Relaxed structures from a DFT study of Pd on Sn's site in SnO (P4/nmm)

They can include metastable forms and reference structures, such as a clean host or a free molecule. Learned potentials proposed many of the starting structures, and made any amorphous part.

A periodic cell (O24PdSn23, charge -4), relaxed in HSE06:
48
Lattice="7.5891 -3.7946 4.7668 3.7946 7.5891 -4.7668 -3.7946 7.5891 4.7668" pbc="T T T"
Sn 6.381 6.889 -1.472
Sn 2.948 6.744 -1.187
Sn 2.918 10.352 -1.19
Sn 2.813 2.871 -1.134
O 0.986 3.011 -0.093
O 1.026 14.046 -0.088
O 10.376 4.64 0.039
O 4.799 6.647 0.003
O 0.879 6.688 0.01
O 0.968 10.439 0.002
O 2.932 12.249 0.013
O 4.712 2.912 0.083
O 6.68 4.607 0.129
O 2.898 4.836 0.06
O 2.846 8.522 0.075
Sn 4.619 0.954 1.104
Sn 0.971 4.767 1.084
Sn 0.912 8.549 1.148
Sn 4.836 8.541 1.132
Sn 1.053 12.321 1.125
Sn 4.787 4.767 1.192
Sn 8.551 4.756 1.164
Pd 0.832 0.817 1.938
Sn 2.473 2.477 3.193
Sn -0.956 6.638 3.62
Sn 6.655 6.708 3.649
Sn 6.671 -1.055 3.749
Sn 6.586 2.855 3.667
Sn 2.808 6.63 3.721
Sn 2.837 10.444 3.728
Sn 6.725 10.443 3.716
O -0.76 8.555 4.508
O 2.945 0.944 4.699
O 6.637 4.846 4.731
O 4.755 6.736 4.745
O 6.635 0.963 4.755
O 0.987 2.81 4.754
O 4.742 10.316 4.792
O 4.91 2.891 4.931
O 2.873 4.917 4.925
O 0.895 6.595 4.851
O 2.742 8.524 4.871
O 6.671 8.525 4.89
O 4.916 -0.96 4.97
Sn 4.785 0.957 5.913
Sn 4.729 4.733 5.914
Sn 0.993 4.715 5.952
Sn 4.751 8.531 5.973

A periodic cell (O24PdSn23, charge -3, net moment 1 μB), relaxed in HSE06:
48
Lattice="7.5891 -3.7946 4.7668 3.7946 7.5891 -4.7668 -3.7946 7.5891 4.7668" pbc="T T T"
Sn 3.008 6.779 -1.191
Sn 6.535 6.801 -1.191
Sn 3.012 10.318 -1.2
Sn 2.795 2.81 -1.109
O 0.964 3.014 -0.088
O 10.273 4.734 -0.091
O 0.939 14.039 -0.108
O 4.786 2.877 0.028
O 2.934 4.784 0.004
O 6.654 4.771 -0.023
O 0.964 6.688 -0.039
O 0.932 10.421 -0.036
O 8.492 2.81 0.077
O 4.772 6.657 0.109
O 2.851 8.553 0.098
O 6.65 8.55 0.125
O 4.766 10.427 0.115
Sn 4.697 0.951 1.116
Sn 1.006 4.767 1.075
Sn 8.542 4.802 1.095
Sn 0.926 8.543 1.137
Sn 0.998 12.317 1.093
Sn 4.764 4.734 1.159
Sn 4.763 8.551 1.259
Pd 0.972 0.949 2.138
Sn 2.706 2.689 3.558
Sn 6.639 2.837 3.619
Sn 2.819 6.616 3.648
Sn 6.697 -0.999 3.666
Sn -1.002 6.674 3.658
Sn 6.622 6.658 3.657
Sn 2.855 10.448 3.666
Sn 6.666 10.466 3.689
O 4.727 2.819 4.73
O 2.821 4.717 4.732
O -0.8 8.54 4.66
O 4.747 -0.861 4.775
O 6.648 1.007 4.78
O -0.869 4.709 4.781
O 6.603 4.743 4.758
O 0.979 6.617 4.802
O 4.7 6.611 4.794
O 2.827 8.522 4.776
O 6.576 8.493 4.838
Sn 4.796 0.959 5.933
Sn 4.681 4.683 5.862
Sn 0.951 4.764 5.941
Sn 4.715 8.527 5.956

A periodic cell (O24PdSn23, charge -1, net moment 1 μB), relaxed in HSE06:
48
Lattice="7.5891 -3.7946 4.7668 3.7946 7.5891 -4.7668 -3.7946 7.5891 4.7668" pbc="T T T"
Sn 2.866 6.657 -1.152
Sn 6.669 6.685 -1.152
Sn 2.848 10.428 -1.153
Sn 2.862 2.847 -1.098
O 4.794 2.9 0.043
O 0.972 3.011 -0.05
O 10.269 4.732 -0.007
O 2.911 4.8 0.012
O 6.666 4.788 -0.041
O 0.959 6.643 -0.02
O 4.774 6.684 -0.02
O 2.839 8.539 0
O 0.946 10.448 -0.01
O 4.744 10.401 -0.02
O 2.894 12.283 0.013
O 0.95 14.06 -0.041
O 8.476 2.805 0.069
Pd 0.961 0.952 0.813
Sn 0.961 4.759 1.133
Sn 4.783 4.782 1.13
Sn 0.945 8.541 1.134
Sn 4.75 8.549 1.149
Sn 4.755 0.95 1.163
Sn 8.514 4.76 1.162
Sn 0.961 12.322 1.155
Sn 2.83 2.819 3.59
Sn 6.639 2.84 3.619
Sn 2.81 6.62 3.636
Sn 2.848 10.431 3.645
Sn 6.647 -0.96 3.675
Sn -0.948 6.643 3.672
Sn 6.615 6.656 3.653
Sn 6.622 10.427 3.697
O 4.73 2.857 4.731
O 2.833 4.692 4.736
O -0.774 8.547 4.732
O 4.718 -0.886 4.806
O 2.85 0.98 4.782
O 6.616 0.985 4.789
O 6.635 4.75 4.773
O 0.973 6.588 4.821
O 4.697 6.609 4.781
O 2.815 8.512 4.759
O 6.578 8.503 4.841
Sn 4.745 0.984 5.919
Sn 0.961 4.707 5.914
Sn 4.722 4.72 5.895
Sn 4.695 8.511 5.94

A periodic cell (O24PdSn23, charge -2), relaxed in DD-RSH-CAM:
48
Lattice="7.5891 -3.7946 4.7668 3.7946 7.5891 -4.7668 -3.7946 7.5891 4.7668" pbc="T T T"
Sn 2.819 2.821 -1.161
Sn 2.875 6.667 -1.086
Sn 2.844 10.427 -1.087
Sn 6.561 6.805 -0.995
O 0.999 2.985 -0.146
O 10.216 4.766 -0.075
O 6.622 4.866 -0.058
O 0.929 14.07 -0.147
O 4.822 2.895 -0.017
O 2.931 4.773 -0.001
O 0.968 6.612 -0.008
O 2.796 8.551 0.042
O 0.904 10.467 -0.005
O 2.872 12.301 0.023
O 8.404 2.859 0.073
O 4.712 6.697 0.141
O 4.685 10.407 0.135
O 6.583 8.587 0.36
Sn 4.778 0.934 1.045
Sn 0.985 4.66 1.092
Sn 4.752 4.72 1.129
Sn 8.516 4.794 1.101
Sn 0.912 8.525 1.116
Sn 0.929 12.409 1.106
Sn 4.65 8.558 1.308
Pd 2.196 0.952 1.96
Sn 6.644 2.771 3.628
Sn -1.009 6.642 3.618
Sn 2.814 6.555 3.605
Sn 2.844 10.475 3.608
Sn 6.708 -1.003 3.666
Sn 6.596 6.662 3.682
Sn 6.647 10.511 3.705
Sn 2.737 2.709 3.771
O -0.706 8.526 4.504
O 2.845 8.491 4.611
O 4.714 2.772 4.731
O 4.655 -0.817 4.774
O 6.644 0.942 4.795
O 2.825 4.611 4.759
O 6.622 4.712 4.754
O 1.004 6.556 4.757
O 4.678 6.556 4.783
O 6.515 8.537 4.818
Sn 4.718 4.687 5.862
Sn 0.91 4.762 5.929
Sn 4.646 8.537 5.869
Sn 4.798 0.951 5.977

A periodic cell (O24PdSn23, charge -4), relaxed in DD-RSH-CAM:
48
Lattice="7.5891 -3.7946 4.7668 3.7946 7.5891 -4.7668 -3.7946 7.5891 4.7668" pbc="T T T"
Sn 6.372 6.9 -1.468
Sn 2.903 10.364 -1.152
Sn 2.814 2.865 -1.123
Sn 2.93 6.728 -1.141
O 0.985 3.021 -0.112
O 1.032 14.028 -0.121
O 10.347 4.63 0.002
O 0.886 6.69 0.006
O 4.807 6.655 0.006
O 0.984 10.45 0.005
O 2.938 12.232 0.006
O 4.701 2.918 0.094
O 6.687 4.587 0.135
O 2.899 4.857 0.059
O 2.848 8.521 0.092
Sn 4.605 0.954 1.093
Sn 0.962 4.761 1.062
Sn 8.56 4.757 1.145
Sn 4.847 8.545 1.129
Sn 0.919 8.555 1.141
Sn 1.053 12.334 1.104
Sn 4.799 4.769 1.175
Pd 0.795 0.819 1.972
Sn 2.466 2.472 3.201
Sn -0.948 6.641 3.624
Sn 6.589 2.86 3.684
Sn 2.799 6.634 3.74
Sn 6.656 6.706 3.666
Sn 2.833 10.432 3.743
Sn 6.723 10.433 3.718
Sn 6.666 -1.057 3.753
O -0.754 8.552 4.496
O 2.954 0.947 4.693
O 6.637 0.973 4.747
O 6.647 4.859 4.745
O 4.753 6.745 4.733
O 0.993 2.8 4.753
O 4.737 10.286 4.769
O 4.925 2.904 4.94
O 2.876 4.928 4.934
O 0.882 6.585 4.864
O 2.715 8.516 4.879
O 6.679 8.519 4.887
O 4.946 -0.955 4.986
Sn 4.795 0.959 5.894
Sn 0.994 4.711 5.937
Sn 4.731 4.737 5.904
Sn 4.761 8.532 5.95

A periodic cell (O24PdSn23, charge -3, net moment 1 μB), relaxed in DD-RSH-CAM:
48
Lattice="7.5891 -3.7946 4.7668 3.7946 7.5891 -4.7668 -3.7946 7.5891 4.7668" pbc="T T T"
Sn 3.003 6.767 -1.161
Sn 6.553 6.795 -1.162
Sn 3.003 10.322 -1.173
Sn 2.801 2.813 -1.104
O 0.964 3.036 -0.119
O 10.254 4.735 -0.119
O 0.941 14.019 -0.135
O 4.795 2.882 0.036
O 2.938 4.788 0.009
O 6.663 4.776 -0.018
O 0.964 6.679 -0.035
O 0.931 10.423 -0.028
O 8.485 2.806 0.076
O 4.781 6.656 0.108
O 2.849 8.55 0.103
O 6.659 8.556 0.122
O 4.768 10.428 0.11
Sn 4.698 0.947 1.101
Sn 4.766 4.735 1.144
Sn 1.002 4.76 1.06
Sn 8.549 4.8 1.076
Sn 0.924 8.54 1.122
Sn 0.994 12.321 1.073
Sn 4.77 8.553 1.237
Pd 0.973 0.951 2.177
Sn 2.72 2.702 3.586
Sn 6.637 2.832 3.635
Sn 6.692 -0.995 3.668
Sn 2.809 6.61 3.66
Sn -0.999 6.669 3.66
Sn 6.619 6.66 3.677
Sn 2.855 10.451 3.684
Sn 6.663 10.462 3.7
O -0.777 8.539 4.634
O 4.727 2.832 4.737
O 2.821 4.717 4.739
O 4.745 -0.854 4.781
O 6.64 1.011 4.784
O -0.868 4.699 4.78
O 6.601 4.744 4.759
O 0.98 6.606 4.809
O 4.691 6.611 4.787
O 2.816 8.517 4.771
O 6.565 8.49 4.84
Sn 4.8 0.964 5.922
Sn 4.682 4.693 5.852
Sn 0.947 4.759 5.93
Sn 4.708 8.529 5.935

A periodic cell (O24PdSn23, charge -1, net moment 1 μB), relaxed in DD-RSH-CAM:
48
Lattice="7.5891 -3.7946 4.7668 3.7946 7.5891 -4.7668 -3.7946 7.5891 4.7668" pbc="T T T"
Sn 2.863 2.847 -1.085
Sn 2.873 6.66 -1.129
Sn 6.664 6.692 -1.128
Sn 2.855 10.422 -1.128
O 0.973 3.02 -0.057
O 4.797 2.904 0.043
O 10.263 4.733 -0.018
O 2.917 4.806 0.01
O 6.668 4.795 -0.042
O 0.963 6.641 -0.025
O 4.777 6.685 -0.008
O 2.839 8.536 0.013
O 0.95 10.445 -0.013
O 4.748 10.397 -0.01
O 2.897 12.274 0.011
O 0.948 14.054 -0.047
O 8.47 2.802 0.067
Pd 0.961 0.952 0.824
Sn 4.752 0.949 1.144
Sn 0.962 4.76 1.115
Sn 4.782 4.782 1.114
Sn 8.518 4.761 1.138
Sn 0.945 8.538 1.117
Sn 4.751 8.548 1.138
Sn 0.958 12.321 1.131
Sn 2.829 2.818 3.615
Sn 6.638 2.84 3.63
Sn 2.807 6.615 3.649
Sn 6.647 -0.958 3.689
Sn -0.949 6.64 3.687
Sn 6.614 6.655 3.667
Sn 2.847 10.433 3.661
Sn 6.621 10.426 3.714
O 4.729 2.862 4.729
O 2.832 4.687 4.738
O -0.768 8.547 4.723
O 4.712 -0.877 4.803
O 2.85 0.985 4.792
O 6.614 0.991 4.788
O 6.634 4.749 4.772
O 0.975 6.581 4.82
O 4.693 6.607 4.778
O 2.809 8.508 4.755
O 6.572 8.498 4.839
Sn 4.746 0.987 5.9
Sn 0.958 4.705 5.897
Sn 4.723 4.724 5.878
Sn 4.693 8.514 5.92
